Relaxed structures: Y2ZnSe4

The amount of Zr in Y2ZnSe4 was varied, by putting it in place of one Y atom in cells of 28 and 14 atoms. In each cell the atoms and the lattice relaxed.

Y2ZnSe4 (Fd-3m), relaxed in PBEsol (GPAW):
{"group": "Fd-3m", "origin": 2, "cell": {"a": 11.344}, "sites": [["Se", "32e", 0.001, 0.001, 0.249], ["Y", "16c", 0, 0, 0], ["Zn", "8b", 0.125, 0.125, 0.625]]}

Zr substituting for Y in Y2ZnSe4 (Fd-3m), 12.5% Zr, spin-polarized, relaxed in PBEsol (GPAW):
{"group": "P2/m", "cell": {"a": 7.982, "b": 7.993, "c": 11.261, "beta": 90.11}, "sites": [["Se", "2m", 0.003, 0, 0.7516], ["Se", "2m", 0.4953, 0, 0.2394], ["Se", "2n", 0.0037, 0.5, 0.7526], ["Se", "2n", 0.4969, 0.5, 0.7497], ["Se", "4o", 0.2506, 0.2504, 0.5014], ["Se", "4o", 0.2612, 0.241, 0.003], ["Y", "1a", 0, 0, 0], ["Y", "1f", 0, 0.5, 0.5], ["Y", "1h", 0.5, 0.5, 0.5], ["Y", "4o", 0.2517, 0.2484, 0.7513], ["Zn", "2m", 0.248, 0, 0.3747], ["Zn", "2n", 0.2523, 0.5, 0.1266], ["Zr", "1d", 0.5, 0, 0]]}

Zr substituting for Y in Y2ZnSe4 (Fd-3m), 25% Zr, spin-polarized, relaxed in PBEsol (GPAW):
{"group": "R-3m", "cell": {"a": 7.958, "c": 19.35}, "sites": [["Se", "6c", 0, 0, 0.2484], ["Se", "18h", 0.0085, 0.5042, 0.7461], ["Y", "9d", 0, 0.5, 0.5], ["Zn", "6c", 0, 0, 0.3739], ["Zr", "3a", 0, 0, 0]]}
